Crystal record: Ba2LaSbO6 (C2/m)

The starting structure is Materials Project mp-556375.

PBEsol: plane-wave DFT (Quantum ESPRESSO), gave the structure
PBE0@PBE: hybrid DFT (GPAW), at the PBEsol geometry
MACE-MPA-0: machine-learned potential, relaxed for itself
rev-vdW-DF2: plane-wave DFT (VASP), at the PBEsol geometry

Computing times, on virtual CPUs of a shared server
Method | k-points | One run
PBEsol (Quantum ESPRESSO) | 5×5×5 | 2.2 min on 6 CPUs
rev-vdW-DF2 (VASP) | 5×5×5 | not given
PBE0@PBE (GPAW) | 3×3×3 | not given
MACE-MPA-0 | n/a | under 1 s on 1 CPU
One run is the wall time to compute the 10-atom cell from scratch, at fixed geometry with those k-points, plus any analysis of its bands, orbitals and charges, which differs between methods.

The PBE0@PBE k-mesh misses a band edge, which was reached by a step of 0.36 eV along the PBEsol bands.

The crystal is monoclinic (C2/m). Its primitive cell in extended XYZ format, in Å:
10
Lattice="-3.0445 3.0354 4.2839 -3.0445 -3.0354 4.2839 6.1391 0 0.0239" pbc="T T T"
O -2.649 0 6.257
O 1.696 -1.416 4.594
O -1.645 -1.416 3.997
O -1.645 1.416 3.997
O 1.696 1.416 4.594
O 2.699 0 2.335
Sb -3.044 0 4.284
Ba 0.069 0 6.464
Ba -0.019 0 2.128
La 3.07 0 0.012

La has 6 O at 2.35 Å; Sb has 6 O at 2.01 Å.

At 0 K, local-orbital PBE+D3(BJ) in the program SIESTA finds no imaginary vibration at the zone centre, though MACE-MPA-0 finds it unstable against strain.

Band gap (eV): PBEsol gives 3.92, PBE0@PBE gives 6.58, rev-vdW-DF2 gives 3.96
Formation energy (eV/atom): PBEsol gives −2.684, MACE-MPA-0 gives −2.777
Volume per atom (Å³): PBEsol gives 16.01, MACE-MPA-0 gives 16.61
Harmonic-mean electron mass (m_e): rev-vdW-DF2 gives 0.595
Highest TO phonon at Γ (cm⁻¹): MACE-MPA-0 gives 682

In PBEsol the gap is nearly direct; the valence edge is mainly O p.